Relaxed structures: AgCu2Al4

Films of AgCu2Al4 with (100) faces were cut to different thicknesses. Each has the bulk's composition, and bare surfaces. The in-plane lattice was held at the bulk's, and all atoms relaxed.

AgCu2Al4 (I4mm), relaxed in WC (SIESTA):
{"group": "I4mm", "cell": {"a": 2.784, "c": 26.651}, "sites": [["Ag", "2a", 0, 0, 0.8529], ["Al", "2a", 0, 0, 0.0081], ["Al", "2a", 0, 0, 0.1379], ["Al", "2a", 0, 0, 0.4294], ["Al", "2a", 0, 0, 0.7183], ["Cu", "2a", 0, 0, 0.2807], ["Cu", "2a", 0, 0, 0.5727]]}

The (100) surface of AgCu2Al4 (I4mm), 4.1 Å film, relaxed in PBEsol (our DFT code) (doubtful: the cell's symmetry or starting geometry may have kept it from a lower structure):
21
Lattice="26.4709 0 0 0 2.7791 0 0 0 15.7639" pbc="T T F"
Al 5.905 1.39 6.461
Ag 9.307 1.39 6.47
Al 13.28 1.39 6.5
Al 16.794 1.39 6.502
Al 24.687 1.39 6.48
Cu 2.036 1.39 6.683
Cu 20.657 1.39 6.701
Al 0.224 0 7.882
Al 3.859 0 7.882
Cu 7.488 0 7.882
Al 11.203 0 7.882
Cu 15.03 0 7.882
Al 18.893 0 7.882
Ag 22.68 0 7.882
Cu 2.036 1.39 9.081
Cu 20.657 1.39 9.063
Al 5.905 1.39 9.303
Ag 9.307 1.39 9.294
Al 13.28 1.39 9.264
Al 16.794 1.39 9.262
Al 24.687 1.39 9.284

The (100) surface of AgCu2Al4 (I4mm), 4.1 Å film, relaxed in WC (SIESTA) (doubtful: the cell's symmetry or starting geometry may have kept it from a lower structure):
21
Lattice="26.6507 0 0 0 2.7841 0 0 0 15.7639" pbc="T T F"
Al 5.977 1.392 6.415
Ag 9.343 1.392 6.426
Al 24.862 1.392 6.446
Al 13.329 1.392 6.476
Al 16.896 1.392 6.479
Cu 2.08 1.392 6.674
Cu 20.807 1.392 6.691
Al 0.223 0 7.882
Al 3.948 0 7.882
Cu 7.56 0 7.882
Al 11.243 0 7.882
Cu 15.106 0 7.882
Al 19 0 7.882
Ag 22.841 0 7.882
Cu 2.08 1.392 9.09
Cu 20.807 1.392 9.073
Al 5.977 1.392 9.349
Ag 9.343 1.392 9.338
Al 13.329 1.392 9.288
Al 16.896 1.392 9.285
Al 24.862 1.392 9.318

The (100) surface of AgCu2Al4 (I4mm), 5.5 Å film, relaxed in PBEsol (our DFT code) (doubtful: the cells may differ in a second way, such as a distortion that only some of them made, so their differences needn't come from the stated change):
28
Lattice="26.4709 0 0 0 2.7791 0 0 0 17.1458" pbc="T T F"
Cu 20.673 1.39 5.792
Al 16.637 1.39 6.204
Al 24.933 1.39 6.336
Al 13.103 1.39 6.512
Ag 22.719 0 6.8
Al 18.928 0 6.932
Cu 2.129 1.39 7.119
Al 6.146 1.39 7.428
Ag 9.046 1.39 7.371
Cu 14.985 0 7.481
Al 0.254 0 7.925
Al 11.189 0 8.056
Al 3.817 0 8.244
Cu 20.737 1.39 8.174
Al 17.052 1.39 8.902
Cu 7.502 0 8.972
Al 24.425 1.39 9.09
Al 13.49 1.39 9.221
Al 19.382 0 9.718
Cu 1.75 1.39 9.665
Ag 22.281 0 9.775
Cu 15.364 0 10.027
Al 5.693 1.39 10.214
Ag 9.484 1.39 10.346
Al 26.339 0 10.634
Al 11.697 0 10.81
Al 3.401 0 10.942
Cu 7.437 0 11.354

The (100) surface of AgCu2Al4 (I4mm), 5.5 Å film, relaxed in WC (SIESTA) (doubtful: the cells may differ in a second way, such as a distortion that only some of them made, so their differences needn't come from the stated change):
28
Lattice="26.6507 0 0 0 2.7841 0 0 0 17.1458" pbc="T T F"
Cu 20.835 1.392 5.838
Al 16.756 1.392 6.162
Al 25.108 1.392 6.233
Al 13.142 1.392 6.581
Ag 22.883 0 6.898
Al 19.047 0 6.991
Cu 2.187 1.392 7.087
Al 6.172 1.392 7.339
Ag 9.089 1.392 7.271
Cu 15.096 0 7.528
Al 0.253 0 7.854
Al 11.23 0 8.149
Cu 20.886 1.392 8.231
Al 3.873 0 8.273
Cu 7.561 0 8.915
Al 17.198 1.392 8.872
Al 24.555 1.392 8.997
Al 13.579 1.392 9.292
Cu 1.77 1.392 9.617
Al 19.497 0 9.807
Ag 22.414 0 9.874
Cu 15.512 0 10.059
Al 5.721 1.392 10.155
Ag 9.558 1.392 10.248
Al 26.468 0 10.565
Al 11.783 0 10.912
Al 3.431 0 10.983
Cu 7.509 0 11.308

The (100) surface of AgCu2Al4 (I4mm), 6.9 Å film, relaxed in PBEsol (our DFT code) (doubtful: the cell's symmetry or starting geometry may have kept it from a lower structure):
35
Lattice="26.4709 0 0 0 2.7791 0 0 0 18.5277" pbc="T T F"
Ag 8.796 1.39 5.808
Al 13.074 1.39 6.537
Al 6.241 1.39 6.595
Al 16.561 1.39 6.603
Al 24.719 1.39 6.59
Cu 2.25 1.39 6.807
Cu 20.582 1.39 6.883
Al 10.729 0 6.993
Al 0.412 0 7.813
Al 4.091 0 7.819
Ag 22.656 0 7.797
Cu 14.724 0 7.894
Al 18.757 0 7.871
Cu 8.07 0 7.99
Cu 2.259 1.39 9.264
Al 6.315 1.39 9.264
Ag 10.14 1.39 9.264
Al 12.935 1.39 9.264
Al 16.515 1.39 9.264
Cu 20.586 1.39 9.264
Al 24.695 1.39 9.264
Cu 8.07 0 10.538
Cu 14.724 0 10.634
Al 0.412 0 10.714
Al 4.091 0 10.709
Al 18.757 0 10.657
Ag 22.656 0 10.73
Al 10.729 0 11.534
Cu 20.582 1.39 11.644
Cu 2.25 1.39 11.721
Al 6.241 1.39 11.933
Al 16.561 1.39 11.925
Al 24.719 1.39 11.938
Al 13.074 1.39 11.991
Ag 8.796 1.39 12.72

The (100) surface of AgCu2Al4 (I4mm), 6.9 Å film, relaxed in WC (SIESTA) (doubtful: the cell's symmetry or starting geometry may have kept it from a lower structure):
35
Lattice="26.6507 0 0 0 2.7841 0 0 0 18.5277" pbc="T T F"
Ag 8.875 1.392 5.8
Al 13.199 1.392 6.5
Al 6.27 1.392 6.57
Al 16.681 1.392 6.576
Al 24.884 1.392 6.563
Cu 2.261 1.392 6.812
Cu 20.71 1.392 6.865
Al 10.84 0 7
Al 0.378 0 7.832
Al 4.141 0 7.836
Ag 22.793 0 7.799
Cu 14.835 0 7.929
Al 18.873 0 7.881
Cu 8.124 0 7.991
Cu 2.266 1.392 9.264
Al 6.337 1.392 9.264
Ag 10.167 1.392 9.264
Al 12.98 1.392 9.264
Al 16.663 1.392 9.264
Cu 20.752 1.392 9.264
Al 24.847 1.392 9.264
Cu 8.124 0 10.537
Cu 14.835 0 10.599
Al 18.873 0 10.646
Al 0.378 0 10.696
Al 4.141 0 10.691
Ag 22.793 0 10.729
Al 10.84 0 11.528
Cu 2.261 1.392 11.716
Cu 20.71 1.392 11.663
Al 6.27 1.392 11.957
Al 13.199 1.392 12.028
Al 16.681 1.392 11.952
Al 24.884 1.392 11.965
Ag 8.875 1.392 12.727
